Relaxed structures: TiMnIr2Co2Al2

One point defect at a time was put into TiMnIr2Co2Al2: Ti-on-Al antisite (site 2 of 2); Co-on-Ti antisite. The perfect cell has 32 atoms. Its lattice was held, and the atoms relaxed.

TiMnIr2Co2Al2 (P-4m2), spin-polarized, relaxed in r2SCAN:
{"group": "P-4m2", "cell": {"a": 4.17, "c": 6.014}, "sites": [["Al", "1b", 0.5, 0.5, 0], ["Al", "1d", 0, 0, 0.5], ["Co", "2g", 0, 0.5, 0.253], ["Ir", "2g", 0, 0.5, 0.7495], ["Mn", "1c", 0.5, 0.5, 0.5], ["Ti", "1a", 0, 0, 0]]}

TiMnIr2Co2Al2 (P-4m2), spin-polarized, relaxed in PBEsol:
{"group": "P-4m2", "cell": {"a": 4.135, "c": 5.982}, "sites": [["Al", "1b", 0.5, 0.5, 0], ["Al", "1d", 0, 0, 0.5], ["Co", "2g", 0, 0.5, 0.2541], ["Ir", "2g", 0, 0.5, 0.7483], ["Mn", "1c", 0.5, 0.5, 0.5], ["Ti", "1a", 0, 0, 0]]}

A neutral Ti-on-Al antisite (site 2 of 2) in TiMnIr2Co2Al2 (P-4m2), 32-atom cell, spin-polarized, relaxed in r2SCAN:
{"group": "I-4m2", "cell": {"a": 8.339, "c": 12.028}, "sites": [["Al", "2a", 0, 0, 0], ["Al", "4f", 0, 0.5, 0.5002], ["Al", "8h", 0.2495, 0.2505, 0.25], ["Co", "8i", 0, 0.2487, 0.3774], ["Co", "8i", 0, 0.2517, 0.876], ["Ir", "8i", 0, 0.2488, 0.6258], ["Ir", "8i", 0, 0.2507, 0.1253], ["Mn", "8g", 0.2486, 0.2486, 0], ["Ti", "2b", 0, 0, 0.5], ["Ti", "2c", 0, 0.5, 0.25], ["Ti", "2d", 0, 0.5, 0.75], ["Ti", "4e", 0, 0, 0.2467]]}

A neutral Ti-on-Al antisite (site 2 of 2) in TiMnIr2Co2Al2 (P-4m2), 32-atom cell, spin-polarized, relaxed in PBEsol:
{"group": "I-4m2", "cell": {"a": 8.27, "c": 11.963}, "sites": [["Al", "2a", 0, 0, 0], ["Al", "4f", 0, 0.5, 0.5005], ["Al", "8h", 0.2495, 0.2505, 0.25], ["Co", "8i", 0, 0.2479, 0.3781], ["Co", "8i", 0, 0.2518, 0.8767], ["Ir", "8i", 0, 0.2492, 0.6255], ["Ir", "8i", 0, 0.251, 0.1245], ["Mn", "8g", 0.2492, 0.2492, 0], ["Ti", "2b", 0, 0, 0.5], ["Ti", "2c", 0, 0.5, 0.25], ["Ti", "2d", 0, 0.5, 0.75], ["Ti", "4e", 0, 0, 0.2469]]}

A neutral Co-on-Ti antisite in TiMnIr2Co2Al2 (P-4m2), 32-atom cell, spin-polarized, relaxed in r2SCAN:
{"group": "I-4m2", "cell": {"a": 8.339, "c": 12.028}, "sites": [["Al", "2c", 0, 0.5, 0.25], ["Al", "2d", 0, 0.5, 0.75], ["Al", "4e", 0, 0, 0.25], ["Al", "8g", 0.2497, 0.2497, 0.5], ["Co", "2a", 0, 0, 0], ["Co", "8i", 0, 0.2437, 0.123], ["Co", "8i", 0, 0.2493, 0.6265], ["Ir", "8i", 0, 0.25, 0.8767], ["Ir", "8i", 0, 0.2501, 0.3752], ["Mn", "8h", 0.2498, 0.2502, 0.25], ["Ti", "2b", 0, 0, 0.5], ["Ti", "4f", 0, 0.5, 0.5004]]}

A neutral Co-on-Ti antisite in TiMnIr2Co2Al2 (P-4m2), 32-atom cell, spin-polarized, relaxed in PBEsol:
{"group": "I-4m2", "cell": {"a": 8.27, "c": 11.963}, "sites": [["Al", "2c", 0, 0.5, 0.25], ["Al", "2d", 0, 0.5, 0.75], ["Al", "4e", 0, 0, 0.248], ["Al", "8g", 0.2481, 0.2481, 0], ["Co", "2a", 0, 0, 0], ["Co", "8i", 0, 0.2469, 0.1252], ["Co", "8i", 0, 0.2484, 0.6267], ["Ir", "8i", 0, 0.2496, 0.374], ["Ir", "8i", 0, 0.2501, 0.8751], ["Mn", "8h", 0.2499, 0.2501, 0.75], ["Ti", "2b", 0, 0, 0.5], ["Ti", "4f", 0, 0.5, 0.5004]]}
